Relaxed structures: SrFBr

In SrFBr, every Sr atom was replaced by Sn or Ba. Each began in the structure of SrFBr, and the atoms and the lattice relaxed within its symmetry.

SrFBr (P4/nmm), relaxed in r2SCAN (VASP):
{"group": "P4/nmm", "origin": 2, "cell": {"a": 4.225, "c": 7.383}, "sites": [["Br", "2c", 0.25, 0.25, 0.3506], ["F", "2a", 0.25, 0.75, 0], ["Sr", "2c", 0.25, 0.25, 0.8154]]}

SrFBr (P4/nmm), relaxed in revM06 (VASP):
{"group": "P4/nmm", "origin": 2, "cell": {"a": 4.248, "c": 7.349}, "sites": [["Br", "2c", 0.25, 0.25, 0.3492], ["F", "2a", 0.25, 0.75, 0], ["Sr", "2c", 0.25, 0.25, 0.815]]}

SrFBr (P4/nmm), relaxed in HSE06 (VASP):
{"group": "P4/nmm", "origin": 2, "cell": {"a": 4.223, "c": 7.484}, "sites": [["Br", "2c", 0.25, 0.25, 0.3507], ["F", "2a", 0.25, 0.75, 0], ["Sr", "2c", 0.25, 0.25, 0.8164]]}

SrFBr (P4/nmm), relaxed in vdW-DF-C09 (SIESTA):
{"group": "P4/nmm", "origin": 2, "cell": {"a": 4.212, "c": 7.234}, "sites": [["Br", "2c", 0.25, 0.25, 0.3537], ["F", "2a", 0.25, 0.75, 0], ["Sr", "2c", 0.25, 0.25, 0.8124]]}

SnFBr (P4/nmm), unstable to distortion according to a learned potential, relaxed in r2SCAN (VASP):
{"group": "P4/nmm", "origin": 2, "cell": {"a": 4.059, "c": 7.999}, "sites": [["Br", "2c", 0.25, 0.25, 0.3385], ["F", "2a", 0.25, 0.75, 0], ["Sn", "2c", 0.25, 0.25, 0.8179]]}

SnFBr (P4/nmm), unstable to distortion according to a learned potential, relaxed in PBEsol (VASP):
{"group": "P4/nmm", "origin": 2, "cell": {"a": 4.039, "c": 7.671}, "sites": [["Br", "2c", 0.25, 0.25, 0.3484], ["F", "2a", 0.25, 0.75, 0], ["Sn", "2c", 0.25, 0.25, 0.8101]]}

SnFBr (P4/nmm), unstable to distortion according to a learned potential, relaxed in HSE06 (VASP):
{"group": "P4/nmm", "origin": 2, "cell": {"a": 4.038, "c": 8.467}, "sites": [["Br", "2c", 0.25, 0.25, 0.3273], ["F", "2a", 0.25, 0.75, 0], ["Sn", "2c", 0.25, 0.25, 0.8258]]}

SnFBr (P4/nmm), unstable to distortion according to a learned potential, relaxed in vdW-DF-C09 (SIESTA):
{"group": "P4/nmm", "origin": 2, "cell": {"a": 4.105, "c": 7.539}, "sites": [["Br", "2c", 0.25, 0.25, 0.3519], ["F", "2a", 0.25, 0.75, 0], ["Sn", "2c", 0.25, 0.25, 0.8071]]}

BaFBr (P4/nmm), relaxed in revM06 (VASP):
{"group": "P4/nmm", "origin": 2, "cell": {"a": 4.557, "c": 7.421}, "sites": [["Ba", "2c", 0.25, 0.25, 0.8102], ["Br", "2c", 0.25, 0.25, 0.3465], ["F", "2a", 0.25, 0.75, 0]]}

BaFBr (P4/nmm), relaxed in HSE06 (VASP):
{"group": "P4/nmm", "origin": 2, "cell": {"a": 4.517, "c": 7.537}, "sites": [["Ba", "2c", 0.25, 0.25, 0.8095], ["Br", "2c", 0.25, 0.25, 0.351], ["F", "2a", 0.25, 0.75, 0]]}

BaFBr (P4/nmm), relaxed in vdW-DF-C09 (SIESTA):
{"group": "P4/nmm", "origin": 2, "cell": {"a": 4.486, "c": 7.373}, "sites": [["Ba", "2c", 0.25, 0.25, 0.8074], ["Br", "2c", 0.25, 0.25, 0.3508], ["F", "2a", 0.25, 0.75, 0]]}

BaFBr (P4/nmm), held on the lattice of SrFBr, relaxed in r2SCAN (VASP):
{"group": "P4/nmm", "origin": 2, "cell": {"a": 4.224, "c": 7.389}, "sites": [["Ba", "2c", 0.25, 0.25, 0.8008], ["Br", "2c", 0.25, 0.25, 0.3593], ["F", "2a", 0.25, 0.75, 0]]}

BaFBr (P4/nmm), held on the lattice of SrFBr, relaxed in HSE06 (VASP):
{"group": "P4/nmm", "origin": 2, "cell": {"a": 4.224, "c": 7.482}, "sites": [["Ba", "2c", 0.25, 0.25, 0.8013], ["Br", "2c", 0.25, 0.25, 0.3612], ["F", "2a", 0.25, 0.75, 0]]}

BaFBr (P4/nmm), held on the lattice of SrFBr, relaxed in vdW-DF-C09 (SIESTA):
{"group": "P4/nmm", "origin": 2, "cell": {"a": 4.212, "c": 7.235}, "sites": [["Ba", "2c", 0.25, 0.25, 0.7997], ["Br", "2c", 0.25, 0.25, 0.3583], ["F", "2a", 0.25, 0.75, 0]]}
